Relaxed structures: Cd5ZnSSe5

One point defect at a time was put into Cd5ZnSSe5: Se vacancy (site 4 of 5); Cd vacancy (site 5 of 5); Zn-on-Cd antisite (site 5 of 5). The perfect cell has 24 atoms. Its lattice was held, and the atoms relaxed.

Cd5ZnSSe5 (Pm), relaxed in PBEsol (CP2K):
{"group": "Pm", "cell": {"a": 7.352, "b": 4.224, "c": 10.426, "beta": 90.03}, "sites": [["Cd", "1a", 0.0067, 0, 0.0119], ["Cd", "1a", 0.3289, 0, 0.647], ["Cd", "1a", 0.6527, 0, 0.3375], ["Cd", "1b", 0.4967, 0.5, 0.9933], ["Cd", "1b", 0.8391, 0.5, 0.6665], ["S", "1a", 0.3134, 0, 0.4037], ["Se", "1a", 0.0071, 0, 0.7581], ["Se", "1a", 0.6651, 0, 0.084], ["Se", "1b", 0.1739, 0.5, 0.1042], ["Se", "1b", 0.4972, 0.5, 0.7403], ["Se", "1b", 0.848, 0.5, 0.4132], ["Zn", "1b", 0.1712, 0.5, 0.3403]]}

A neutral Se vacancy (site 4 of 5) in Cd5ZnSSe5 (Pm), 24-atom cell, relaxed in PBE (GPAW):
23
Lattice="0 -8.542 0 7.4282 -4.271 -0.0015 -0.0021 4.271 10.5261" pbc="T T T"
Cd 3.778 -6.348 0.116
Cd 0.04 -4.271 0.127
Cd 3.778 -2.194 0.116
Se 0.268 -4.271 2.738
Se 3.728 -6.51 2.766
Se 3.728 -2.032 2.766
Cd 1.004 -7.074 3.344
Cd 1.004 -1.468 3.344
Cd 5.249 -8.542 3.69
Cd 4.523 -4.271 3.829
Se 1.093 -6.431 6.085
Se 1.093 -2.111 6.085
S 5.086 -8.542 6.295
S 5.056 -4.271 6.305
Cd 2.477 -4.271 6.926
Zn 6.169 -6.42 6.964
Zn 6.169 -2.122 6.964
Cd 2.522 0 6.959
Se 6.19 -6.345 9.493
Se 6.19 -2.197 9.493
Se 2.599 -4.271 9.636
Se 2.506 0 9.64
Cd 0.045 -4.271 10.061

A neutral Cd vacancy (site 5 of 5) in Cd5ZnSSe5 (Pm), 24-atom cell, spin-polarized, relaxed in PBE (GPAW):
23
Lattice="0 -8.542 0 7.4282 -4.271 -0.0015 -0.0021 4.271 10.5261" pbc="T T T"
Cd 3.744 -6.401 0.129
Cd 3.744 -2.141 0.129
Se 7.228 -8.542 2.613
Se 7.39 -4.271 2.568
Se 3.796 -6.524 2.754
Se 3.796 -2.018 2.754
Cd 1.236 -6.342 3.46
Cd 1.236 -2.2 3.46
Cd 4.913 -4.271 3.642
Se 1.12 -6.417 6.156
S 5.085 -4.271 6.236
Se 1.12 -2.125 6.156
S 5.091 -8.542 6.264
Zn 6.104 -6.474 6.919
Cd 2.568 -4.271 6.939
Zn 6.104 -2.068 6.919
Cd 2.631 0 6.924
Se 6.148 -6.389 9.448
Se 6.148 -2.153 9.448
Se 2.499 -4.271 9.629
Se 2.49 0 9.644
Cd 7.383 -8.542 10.418
Cd 7.399 -4.271 10.508

A neutral Zn-on-Cd antisite (site 5 of 5) in Cd5ZnSSe5 (Pm), 24-atom cell, relaxed in PBE (GPAW):
24
Lattice="0 -8.542 0 7.4282 -4.271 -0.0015 -0.0021 4.271 10.5261" pbc="T T T"
Cd 3.755 -6.419 0.107
Cd 3.755 -2.123 0.107
Se 7.396 -4.271 2.537
Se 7.273 -8.542 2.619
Se 3.798 -6.511 2.791
Se 3.798 -2.031 2.791
Cd 1.213 -6.4 3.506
Cd 1.213 -2.142 3.506
Zn 4.99 -8.542 3.7
Cd 4.984 -4.271 3.669
S 5.071 -8.542 6.107
Se 1.123 -6.41 6.179
S 5.072 -4.271 6.244
Se 1.123 -2.132 6.179
Zn 6.127 -6.412 6.911
Zn 6.127 -2.13 6.911
Cd 2.559 -4.271 6.982
Cd 2.577 0 6.986
Se 6.134 -6.409 9.414
Se 6.134 -2.133 9.414
Se 2.499 -4.271 9.651
Se 2.495 0 9.686
Cd 7.385 -8.542 10.386
Cd 7.366 -4.271 10.436

A neutral Zn-on-Cd antisite (site 5 of 5) in Cd5ZnSSe5 (Pm), 24-atom cell, relaxed in PBEsol (CP2K):
24
Lattice="0 -8.4471 0 7.3523 -4.2235 -0.0017 -0.0024 4.2235 10.4259" pbc="T T T"
Cd 3.734 -6.349 0.119
Cd 3.734 -2.098 0.119
Se 7.327 -4.224 2.503
Se 7.189 -8.447 2.593
Se 3.766 -6.442 2.777
Se 3.766 -2.005 2.777
Cd 1.204 -6.324 3.477
Cd 1.204 -2.123 3.477
Cd 4.945 -4.224 3.639
Zn 4.937 -8.447 3.682
S 5.015 -8.447 6.052
Se 1.102 -6.34 6.126
Se 1.102 -2.107 6.126
S 5.017 -4.224 6.185
Zn 6.042 -6.342 6.816
Zn 6.042 -2.105 6.816
Cd 2.531 -4.224 6.917
Cd 2.549 0 6.932
Se 6.071 -6.337 9.302
Se 6.071 -2.11 9.302
Se 2.483 -4.224 9.563
Se 2.475 0 9.605
Cd 7.31 -8.447 10.275
Cd 7.286 -4.224 10.335
